Crystal record: Ti2WAl3 (P-3m1)

Ti2WAl3 was modelled from Ti2NbAl3 (P3m1; itself made from Ti by substitution) by replacing Nb by W.

Our DFT code relaxed the cell in r2SCAN, with our DFT code's soft PAW datasets, plane waves to 500 eV, Gaussian smearing of 0.1 eV. A copy was also relaxed with PBEsol (our DFT code).

Computing times, on virtual CPUs of a shared AMD EPYC server
Method | k-points | One run
r2SCAN (our DFT code) | 10×10×7 | 27 s on 1 CPU
PBEsol (our DFT code) | 10×10×7 | 16 s on 1 CPU
TPSS (Quantum ESPRESSO) | 10×10×7 | not given
mBEEF (VASP) | 10×10×7 | not given
HSE06 (our DFT code) | 8×8×6 | 33 s on 4 CPUs
One run is the wall time to compute the 6-atom cell from scratch, at fixed geometry with those k-points, plus any analysis of its bands, orbitals and charges, which differs between methods.

The plasma energy is the unscreened one, from the bands' slopes on the Fermi surface, which was sampled on a fine grid of its own, and not on the k-mesh. It is not the plasmon's energy, which is shifted by transitions between bands. Among metals that have been measured, Drude fits to optical data mostly come within 10% of such values for simple and noble metals. They are up to about 40% lower for transition metals and their compounds, and lower still for strongly correlated ones. The mean over directions is a root mean square, and can be far from the value in any one direction: here the values in the basal plane and along c differ by a factor of up to 1.9. Spin-orbit coupling can matter with W: in tests on metals with 5d elements, it lowered the plasma energy by 5% typically and 17% at most. The resistivity is only the part that phonons cause in a perfect, ordered crystal, by the Boltzmann equation with harmonic phonons and no thermal expansion. In tests, half of 74 compounds measured 1.1 to 2 times r2SCAN's value, or 1.2 to 2.1 times PBEsol's, in part from their defects. A quarter measured more, carbides often several times as much, and a few about a third less than was computed. Spin-orbit coupling is left out, and can matter with W: in tests with Ta, W, Re, Ir and Pt, leaving it out put the resistivity 4 to 36% low. The mean over directions is the inverse of the mean conductivity, and is near a polycrystal's value.

Property | Method and value
Formation energy (eV/atom) | r2SCAN gives −0.274, PBEsol gives −0.241
Volume per atom (Å³) | r2SCAN gives 15.60, PBEsol gives 15.40
Resistivity from phonons at 300 K (mean over directions), in μΩ cm | r2SCAN gives 25.2, PBEsol gives 26.9
Drude plasma energy (mean over directions), in eV | r2SCAN gives 3.24, PBEsol gives 3.21

It has no band gap in r2SCAN, and the states at the Fermi level are mainly Ti d. It has none in HSE06 either.

At 0 K, r2SCAN finds no imaginary vibration in a supercell of 108 atoms.

{"space_group": "P-3m1 (No. 164)", "abc_angstrom": [4.464, 4.464, 5.425], "angles": [90, 90, 120], "sites": [["Al", "1a", 0, 0, 0], ["Al", "2d", 0.6667, 0.3333, 0.1995], ["Ti", "2d", 0.3333, 0.6667, 0.3159], ["W", "1b", 0, 0, 0.5]]}